Relaxed structures: NiSi

In NiSi, one Si atom in 16 was replaced by Co or Zn. All runs used one cell of 32 atoms, in which the atoms and the lattice relaxed.

Co substituting for Si in NiSi (P213), 1 in 16, relaxed in r2SCAN:
{"group": "R3", "cell": {"a": 12.558, "c": 7.79}, "sites": [["Co", "3a", 0, 0, 0.3914], ["Ni", "3a", 0, 0, 0.0723], ["Ni", "9b", 0.0036, 0.6362, 0.6209], ["Ni", "9b", 0.017, 0.1383, 0.6497], ["Ni", "9b", 0.0321, 0.2135, 0.9725], ["Ni", "9b", 0.1665, 0.3334, 0.4352], ["Ni", "9b", 0.1714, 0.4491, 0.9591], ["Si", "9b", 0.0021, 0.5075, 0.4033], ["Si", "9b", 0.0489, 0.8694, 0.2172], ["Si", "9b", 0.0534, 0.3556, 0.2], ["Si", "9b", 0.1408, 0.1232, 0.8672], ["Si", "9b", 0.1621, 0.6967, 0.187]]}

Co substituting for Si in NiSi (P213), 1 in 16, relaxed in PBEsol:
{"group": "R3", "cell": {"a": 12.545, "c": 7.806}, "sites": [["Co", "3a", 0, 0, 0.3914], ["Ni", "3a", 0, 0, 0.073], ["Ni", "9b", 0.0038, 0.6362, 0.621], ["Ni", "9b", 0.0173, 0.1378, 0.6497], ["Ni", "9b", 0.0322, 0.2137, 0.9727], ["Ni", "9b", 0.1668, 0.3336, 0.4353], ["Ni", "9b", 0.1716, 0.4487, 0.959], ["Si", "9b", 0.0022, 0.5075, 0.4033], ["Si", "9b", 0.0495, 0.8698, 0.217], ["Si", "9b", 0.0538, 0.3561, 0.2], ["Si", "9b", 0.1403, 0.1225, 0.8674], ["Si", "9b", 0.1618, 0.6972, 0.1867]]}

Co substituting for Si in NiSi (P213), 1 in 16, relaxed in r2SCAN+rVV10:
{"group": "R3", "cell": {"a": 12.528, "c": 7.768}, "sites": [["Co", "3a", 0, 0, 0.392], ["Ni", "3a", 0, 0, 0.0733], ["Ni", "9b", 0.0047, 0.6361, 0.6227], ["Ni", "9b", 0.0171, 0.1383, 0.6495], ["Ni", "9b", 0.0324, 0.2138, 0.9721], ["Ni", "9b", 0.1667, 0.3334, 0.4347], ["Ni", "9b", 0.1716, 0.4497, 0.9589], ["Si", "9b", 0.0019, 0.5071, 0.4032], ["Si", "9b", 0.0486, 0.8684, 0.2162], ["Si", "9b", 0.0534, 0.3557, 0.1997], ["Si", "9b", 0.1405, 0.1228, 0.8672], ["Si", "9b", 0.1619, 0.6967, 0.1871]]}

Zn substituting for Si in NiSi (P213), 1 in 16, relaxed in r2SCAN:
{"group": "R3", "cell": {"a": 12.594, "c": 7.77}, "sites": [["Ni", "3a", 0, 0, 0.092], ["Ni", "9b", 0.0019, 0.5016, 0.101], ["Ni", "9b", 0.0155, 0.635, 0.6332], ["Ni", "9b", 0.0162, 0.1364, 0.643], ["Ni", "9b", 0.0332, 0.2163, 0.9669], ["Ni", "9b", 0.1776, 0.4585, 0.9602], ["Si", "9b", 0.0011, 0.5022, 0.4025], ["Si", "9b", 0.05, 0.8537, 0.2], ["Si", "9b", 0.0527, 0.3538, 0.1978], ["Si", "9b", 0.1359, 0.1171, 0.867], ["Si", "9b", 0.1517, 0.7002, 0.1968], ["Zn", "3a", 0, 0, 0.4033]]}

Zn substituting for Si in NiSi (P213), 1 in 16, relaxed in PBEsol:
{"group": "R3", "cell": {"a": 12.599, "c": 7.776}, "sites": [["Ni", "3a", 0, 0, 0.0923], ["Ni", "9b", 0.0016, 0.5016, 0.1008], ["Ni", "9b", 0.0155, 0.6349, 0.6331], ["Ni", "9b", 0.0164, 0.1364, 0.6428], ["Ni", "9b", 0.0333, 0.2163, 0.9671], ["Ni", "9b", 0.1777, 0.4586, 0.9603], ["Si", "9b", 0.0011, 0.5022, 0.4029], ["Si", "9b", 0.0502, 0.8543, 0.2002], ["Si", "9b", 0.0527, 0.3541, 0.1977], ["Si", "9b", 0.1359, 0.1168, 0.8668], ["Si", "9b", 0.1516, 0.7, 0.1964], ["Zn", "3a", 0, 0, 0.4037]]}

Zn substituting for Si in NiSi (P213), 1 in 16, relaxed in r2SCAN+rVV10:
{"group": "R3", "cell": {"a": 12.568, "c": 7.751}, "sites": [["Ni", "3a", 0, 0, 0.0919], ["Ni", "9b", 0.0018, 0.5016, 0.1008], ["Ni", "9b", 0.0156, 0.635, 0.6332], ["Ni", "9b", 0.0163, 0.1363, 0.6428], ["Ni", "9b", 0.0332, 0.2163, 0.9669], ["Ni", "9b", 0.1778, 0.4587, 0.9604], ["Si", "9b", 0.0012, 0.5022, 0.4026], ["Si", "9b", 0.05, 0.8537, 0.2], ["Si", "9b", 0.0527, 0.3538, 0.1978], ["Si", "9b", 0.1359, 0.1171, 0.867], ["Si", "9b", 0.1517, 0.7002, 0.1967], ["Zn", "3a", 0, 0, 0.4032]]}
